Orthorhombic NaLi3Cu4O4 from first principles

This crystal was built from LiCuO (Cmme; itself made from Cu2O by substitution) by relaxing it anew from a structure of space group I4/mmm, then replacing 25% of the Li by Na in an ordered pattern.

How was it computed?
Our DFT code relaxed the cell in PBEsol, with our DFT code's soft PAW datasets, plane waves to 420 eV, Gaussian smearing of 0.02 eV. That geometry also served for the hybrid HSE06+D4 (our DFT code) and local-orbital PBEsol+U (SIESTA; U = 5.5 eV on Cu 3d).

Computing times, on virtual CPUs of a shared Intel Xeon (Granite Rapids) server
Method | k-points | One run
PBEsol (our DFT code) | 7×7×7 | 3.1 min on 1 CPU
PBEsol+U (SIESTA) | 7×7×7 | not given
r2SCAN (our DFT code) | 7×7×7 | 3 min on 1 CPU
HSE06+D4 (our DFT code) | 4×4×4 | 95 s on 6 CPUs
One run is the wall time to compute the 12-atom cell from scratch, at fixed geometry with those k-points, plus any analysis of its bands, orbitals and charges, which differs between methods.

Where are the atoms?
The crystal is orthorhombic (Imm2). Its primitive cell in POSCAR format:
NaLi3Cu4O4
1.0
-4.2284 4.1228 2.1204
4.2284 -4.1228 2.1204
4.2284 4.1228 -2.1204
Na Li O Cu
1 3 4 4
Direct
0.1849 0.5 0.6849
0.8528 0.5 0.3528
0.4968 0.149 0.6458
0.4968 0.851 0.3478
0.6861 0 0.6861
0.3098 0 0.3098
0.9949 0.6936 0.6885
0.9949 0.3064 0.3013
0.1542 0.155 0.3092
0.8373 0.1585 0.9958
0.1542 0.845 0.9992
0.8373 0.8415 0.6789

What does the calculation predict?
Band gap (eV): PBEsol gives 1.40, HSE06+D4 gives 2.33, PBEsol+U gives 1.69
Formation energy (eV/atom): PBEsol gives −1.100
Volume per atom (Å³): PBEsol gives 12.32
Bulk modulus (GPa): PBEsol gives 65

In PBEsol the gap is indirect; the valence edge is mainly Cu d.

What is known of its stability?
At 0 K, PBEsol finds no imaginary vibration at the zone centre. Its PBEsol energy of mixing from LiCuO and NaCuO in the I4/mmm structure is +46 meV/atom.